Relaxed structures: AlB7N8

In AlB7N8, every Al atom was replaced by Sc or In. Each began in the structure of AlB7N8, and the atoms and the lattice relaxed within its symmetry.

AlB7N8 (Cmm2), unstable to distortion according to a learned potential, relaxed in PBE+D3(BJ) (VASP):
{"group": "Cmm2", "cell": {"a": 5.189, "b": 12.73, "c": 4.48}, "sites": [["Al", "2a", 0, 0, 0.339], ["B", "2b", 0, 0.5, 0.3265], ["B", "4c", 0.25, 0.25, 0.1652], ["B", "4d", 0.2388, 0.5, 0.8349], ["B", "4e", 0, 0.2491, 0.6672], ["N", "2a", 0, 0, 0.7194], ["N", "2b", 0, 0.5, 0.6537], ["N", "4c", 0.25, 0.25, 0.8327], ["N", "4d", 0.2194, 0.5, 0.148], ["N", "4e", 0, 0.2468, 0.3327]]}
